Relaxed structures: Cu2InSeS2

Films of Cu2InSeS2 with (010) faces were cut to different thicknesses. Each has the bulk's composition, and bare surfaces. Indices refer to the conventional cell of the ordered crystal (Cc). The in-plane lattice was held at the bulk's, and all atoms relaxed.

Cu2InSeS2 (Cc), relaxed in r2SCAN+D3(BJ)-ATM:
{"group": "Cc", "cell": {"a": 6.753, "b": 11.615, "c": 6.715, "beta": 110.31}, "sites": [["Cu", "4a", 0.0005, 0.0734, 0.0001], ["Cu", "4a", 0.4937, 0.2539, 0.0193], ["In", "4a", 0.0116, 0.412, 0.0148], ["S", "4a", 0.3628, 0.0908, 0.1181], ["S", "4a", 0.401, 0.4177, 0.1437], ["Se", "4a", 0.3675, 0.2674, 0.6422]]}

The (010) surface of Cu2InSeS2 (Cc), 5.8 Å film, relaxed in r2SCAN:
12
Lattice="6.7426 -0.0103 0 -2.3391 6.3621 0 0 0 17.0887" pbc="T T F"
S 2.13 0.638 6.458
S 4.498 4.038 6.467
In 2.374 2.991 7.001
Cu -2.176 6.18 7.106
Se 5.329 0.929 8.39
Cu 2.962 0.224 8.537
Cu 5.164 3.4 8.552
Se 0.788 4.115 8.699
Cu 2.365 2.994 9.982
In -2.167 6.178 10.088
S 2.297 0.863 10.622
S 4.331 3.814 10.631

The (010) surface of Cu2InSeS2 (Cc), 5.8 Å film, relaxed in PBEsol:
12
Lattice="6.6867 -0.0081 0 -2.3177 6.3114 0 0 0 17.0887" pbc="T T F"
S 2.121 0.614 6.456
S 4.483 4.007 6.465
In 2.361 2.964 7.037
Cu -2.135 6.117 7.149
Se 5.265 0.937 8.37
Cu 2.901 0.248 8.537
Cu 5.085 3.4 8.551
Se 0.763 4.097 8.719
Cu 2.367 2.958 9.94
In -2.141 6.124 10.052
S 2.299 0.856 10.623
S 4.306 3.766 10.633

The (010) surface of Cu2InSeS2 (Cc), 11.6 Å film, relaxed in r2SCAN:
24
Lattice="6.7426 -0.0103 0 -2.3391 6.3621 0 0 0 22.8752" pbc="T T F"
S 2.159 0.68 6.403
S 4.496 4.031 6.491
In 2.42 2.967 7.078
Cu -2.07 6.151 7.052
Se 5.404 0.866 8.34
Cu 3.115 0.087 8.359
Cu 5.337 3.29 8.449
Se 0.853 4.079 8.754
S 2.189 0.881 10.363
In 4.262 6.302 10.436
S 4.331 3.81 10.451
Cu 2.142 3.209 10.594
Cu 5.514 3.204 12.281
S 0.96 3.815 12.424
In 0.891 6.307 12.44
S 5.56 0.875 12.512
Se 4.225 4.074 14.122
Cu 1.965 3.295 14.426
Cu 6.487 0.082 14.516
Se 2.033 0.872 14.535
In -0.951 2.972 15.797
Cu 1.301 6.146 15.823
S 1.125 4.037 16.384
S 5.53 0.675 16.473

The (010) surface of Cu2InSeS2 (Cc), 11.6 Å film, relaxed in PBEsol:
24
Lattice="6.6867 -0.0081 0 -2.3177 6.3114 0 0 0 22.8752" pbc="T T F"
S 2.142 0.667 6.423
S 4.475 4.003 6.523
Cu -2.03 6.092 7.123
In 2.412 2.937 7.153
Cu 3.069 0.106 8.379
Se 5.346 0.869 8.355
Cu 5.282 3.271 8.473
Se 0.83 4.066 8.8
S 2.181 0.887 10.356
In 4.227 6.248 10.441
S 4.299 3.76 10.464
Cu 2.129 3.173 10.593
Cu 5.472 3.169 12.282
S 0.956 3.764 12.411
In 0.884 6.252 12.434
S 5.524 0.883 12.52
Se 4.174 4.062 14.076
Cu 1.939 3.275 14.403
Cu 6.412 0.102 14.496
Se 2.003 0.873 14.521
In -0.931 2.942 15.722
Cu 1.313 6.088 15.752
S 1.132 4.007 16.352
S 5.485 0.663 16.452

The (010) surface of Cu2InSeS2 (Cc), 17.4 Å film, relaxed in r2SCAN:
36
Lattice="6.7426 -0.0103 0 -2.3391 6.3621 0 0 0 28.6617" pbc="T T F"
S 2.175 0.671 6.387
S 4.523 4.023 6.455
In 2.442 2.967 7.043
Cu -2.059 6.143 7.039
Cu 3.136 0.081 8.339
Se 5.423 0.871 8.32
Cu 5.352 3.297 8.425
Se 0.875 4.074 8.721
S 2.216 0.875 10.36
S 4.349 3.815 10.438
In 4.29 6.298 10.405
Cu 2.166 3.198 10.559
Cu 5.532 3.181 12.262
S 0.963 3.814 12.376
In 0.917 6.294 12.435
S 5.582 0.872 12.491
Se 4.263 4.016 14.125
Cu 2.015 3.216 14.278
Cu 6.556 0.03 14.383
Se 2.061 0.84 14.537
In 5.458 3.108 16.227
S 1.042 4.058 16.17
S 5.504 0.628 16.285
Cu 3.33 0.006 16.4
Cu 6.707 0.012 18.103
S 2.147 0.639 18.224
In 2.088 3.122 18.257
S 4.418 4.051 18.302
Se 5.416 0.887 19.94
Cu 3.15 0.121 20.237
Cu 5.338 3.257 20.322
Se 0.882 4.057 20.342
Cu 2.482 2.957 21.623
In -2.099 6.153 21.619
S 2.321 0.847 22.207
S 4.376 3.847 22.275

The (010) surface of Cu2InSeS2 (Cc), 17.4 Å film, relaxed in PBEsol:
36
Lattice="6.6867 -0.0081 0 -2.3177 6.3114 0 0 0 28.6617" pbc="T T F"
S 2.154 0.658 6.435
S 4.5 3.995 6.506
In 2.432 2.938 7.14
Cu -2.023 6.082 7.135
Cu 3.087 0.101 8.385
Se 5.362 0.876 8.357
Cu 5.295 3.281 8.469
Se 0.85 4.061 8.79
S 2.206 0.883 10.377
In 4.252 6.248 10.433
S 4.316 3.767 10.472
Cu 2.151 3.164 10.58
Cu 5.493 3.148 12.276
S 0.961 3.764 12.389
In 0.913 6.24 12.45
S 5.547 0.88 12.526
Se 4.227 3.992 14.11
Cu 2.003 3.194 14.279
Cu 6.505 0.034 14.383
Se 2.043 0.841 14.552
S 1.045 4.04 16.136
In 5.415 3.08 16.212
S 5.463 0.604 16.273
Cu 3.309 -0.004 16.386
Cu 6.653 0.004 18.081
S 2.131 0.616 18.19
In 2.068 3.096 18.229
S 4.391 4.035 18.285
Se 5.353 0.901 19.872
Cu 3.111 0.13 20.192
Cu 5.272 3.252 20.277
Se 0.86 4.036 20.305
Cu 2.48 2.922 21.527
In -2.07 6.098 21.522
S 2.315 0.844 22.156
S 4.339 3.809 22.227

The (010) surface of Cu2InSeS2 (Cc), 17.4 Å film, relaxed in r2SCAN+D3(BJ)-ATM:
36
Lattice="6.7174 -0.0111 0 -2.3311 6.3376 0 0 0 28.6617" pbc="T T F"
S 2.171 0.663 6.406
S 4.512 4.005 6.47
In 2.434 2.955 7.069
Cu -2.05 6.118 7.074
Se 5.399 0.87 8.344
Cu 3.118 0.084 8.365
Cu 5.331 3.288 8.444
Se 0.871 4.059 8.746
S 2.207 0.873 10.376
In 4.269 6.274 10.423
S 4.332 3.798 10.45
Cu 2.158 3.183 10.575
Cu 5.511 3.167 12.267
S 0.958 3.797 12.384
In 0.912 6.268 12.445
S 5.561 0.87 12.503
Se 4.247 4.001 14.122
Cu 2.009 3.203 14.278
Cu 6.533 0.028 14.383
Se 2.054 0.838 14.54
In 5.436 3.094 16.217
S 1.036 4.045 16.159
S 5.482 0.623 16.278
Cu 3.318 0.004 16.395
Cu 6.682 0.009 18.087
S 2.139 0.635 18.211
In 2.076 3.111 18.239
S 4.4 4.036 18.286
Se 5.396 0.884 19.916
Cu 3.138 0.125 20.218
Cu 5.311 3.247 20.297
Se 0.874 4.044 20.318
Cu 2.474 2.944 21.587
In -2.091 6.129 21.593
S 2.319 0.842 22.192
S 4.364 3.827 22.255
